Relaxed structures: MgPrNi4

One point defect at a time was put into MgPrNi4: Ni-on-Mg antisite; Pr-on-Mg antisite; Ni vacancy. The perfect cell has 24 atoms. Its lattice was held, and the atoms relaxed.

MgPrNi4 (F-43m), spin-polarized, relaxed in r2SCAN (VASP):
{"group": "F-43m", "cell": {"a": 7.009}, "sites": [["Mg", "4d", 0.25, 0.25, 0.75], ["Ni", "16e", 0.1232, 0.1232, 0.3768], ["Pr", "4a", 0, 0, 0]]}

A neutral Ni-on-Mg antisite in MgPrNi4 (F-43m), 24-atom cell, spin-polarized, relaxed in PBEsol (VASP):
{"group": "P-43m", "cell": {"a": 6.921}, "sites": [["Mg", "3d", 0, 0, 0.5], ["Ni", "1b", 0.5, 0.5, 0.5], ["Ni", "4e", 0.1251, 0.1251, 0.1251], ["Ni", "12i", 0.1257, 0.3731, 0.3731], ["Pr", "4e", 0.2623, 0.2623, 0.7377]]}

A neutral Ni-on-Mg antisite in MgPrNi4 (F-43m), 24-atom cell, spin-polarized, relaxed in r2SCAN (VASP) (doubtful):
{"group": "P-43m", "cell": {"a": 7.009}, "sites": [["Mg", "3d", 0, 0, 0.5], ["Ni", "1b", 0.5, 0.5, 0.5], ["Ni", "4e", 0.1251, 0.1251, 0.1251], ["Ni", "12i", 0.1244, 0.3715, 0.3715], ["Pr", "4e", 0.2619, 0.2619, 0.7381]]}
